Relaxed structures: MnSeO4

Biaxial strain was applied to MnSeO4 in the (001) plane. Positive strain is tensile. The atoms and the rest of the lattice relaxed, so that the only stress is the imposed one.

MnSeO4 (Cmcm), -0.75% biaxial strain in the (001) plane, spin-polarized, relaxed in r2SCAN (VASP):
{"group": "Cmcm", "cell": {"a": 5.532, "b": 8.289, "c": 6.832}, "sites": [["Mn", "4a", 0, 0, 0], ["O", "8f", 0, 0.2486, 0.5479], ["O", "8g", 0.2465, 0.473, 0.75], ["Se", "4c", 0, 0.355, 0.75]]}

MnSeO4 (Cmcm), -0.75% biaxial strain in the (001) plane, spin-polarized, relaxed in PBEsol (VASP):
{"group": "Cmcm", "cell": {"a": 5.53, "b": 8.3, "c": 6.772}, "sites": [["Mn", "4a", 0, 0, 0], ["O", "8f", 0, 0.2442, 0.545], ["O", "8g", 0.2498, 0.4719, 0.75], ["Se", "4c", 0, 0.3526, 0.75]]}

MnSeO4 (Cmcm), -1.5% biaxial strain in the (001) plane, spin-polarized, relaxed in r2SCAN (VASP):
{"group": "Cmcm", "cell": {"a": 5.49, "b": 8.226, "c": 6.89}, "sites": [["Mn", "4a", 0, 0, 0], ["O", "8f", 0, 0.2502, 0.0489], ["O", "8g", 0.2482, 0.4749, 0.25], ["Se", "4c", 0, 0.3562, 0.25]]}

MnSeO4 (Cmcm), -1.5% biaxial strain in the (001) plane, spin-polarized, relaxed in PBEsol (VASP):
{"group": "Cmcm", "cell": {"a": 5.488, "b": 8.237, "c": 6.831}, "sites": [["Mn", "4a", 0, 0, 0], ["O", "8f", 0, 0.2457, 0.546], ["O", "8g", 0.2485, 0.0263, 0.25], ["Se", "4c", 0, 0.3538, 0.75]]}

MnSeO4 (Cmcm), -2.25% biaxial strain in the (001) plane, spin-polarized, relaxed in r2SCAN (VASP):
{"group": "Cmcm", "cell": {"a": 5.448, "b": 8.163, "c": 6.949}, "sites": [["Mn", "4a", 0, 0, 0], ["O", "8f", 0, 0.2517, 0.5498], ["O", "8g", 0.2499, 0.4768, 0.75], ["Se", "4c", 0, 0.3576, 0.75]]}

MnSeO4 (Cmcm), -2.25% biaxial strain in the (001) plane, spin-polarized, relaxed in PBEsol (VASP):
{"group": "Cmcm", "cell": {"a": 5.446, "b": 8.175, "c": 6.892}, "sites": [["Mn", "4a", 0, 0, 0], ["O", "8f", 0, 0.2473, 0.547], ["O", "8g", 0.2469, 0.0244, 0.25], ["Se", "4c", 0, 0.3551, 0.75]]}

MnSeO4 (Cmcm), -2.25% biaxial strain in the (001) plane, other dimensions held, spin-polarized, relaxed in r2SCAN (VASP):
{"group": "Cmcm", "cell": {"a": 5.448, "b": 8.163, "c": 6.774}, "sites": [["Mn", "4a", 0, 0, 0], ["O", "8f", 0, 0.2529, 0.545], ["O", "8g", 0.2486, 0.479, 0.75], ["Se", "4c", 0, 0.3587, 0.75]]}

MnSeO4 (Cmcm), -2.25% biaxial strain in the (001) plane, other dimensions held, spin-polarized, relaxed in PBEsol (VASP):
{"group": "Cmcm", "cell": {"a": 5.446, "b": 8.175, "c": 6.714}, "sites": [["Mn", "4a", 0, 0, 0], ["O", "8f", 0, 0.2486, 0.542], ["O", "8g", 0.2482, 0.0219, 0.25], ["Se", "4c", 0, 0.3564, 0.75]]}
